Relaxed structures: CoNiB2

Films of CoNiB2 with (010) faces were cut to different thicknesses. Each has the bulk's composition, and bare surfaces. Indices refer to the conventional cell of the ordered crystal (Amm2). The in-plane lattice was held at the bulk's, and all atoms relaxed.

The (010) surface of CoNiB2 (Amm2), 5.8 Å film, relaxed in PBEsol (VASP):
16
Lattice="7.2133 0 0 0 2.9746 0 0 0 17.3236" pbc="T T F"
Ni 4.719 0 6.598
B 6.769 0 6.622
B 0.471 1.487 6.574
Co 2.468 1.487 6.638
B 3.048 0 7.813
B 4.136 1.487 7.828
Co 6.22 1.487 7.943
Ni 1.021 0 8.047
Ni 4.628 0 9.277
Co 2.614 1.487 9.381
B 6.654 0 9.51
B 0.53 1.487 9.495
Ni 1.112 0 10.725
B 3.163 0 10.702
B 4.078 1.487 10.75
Co 6.075 1.487 10.686
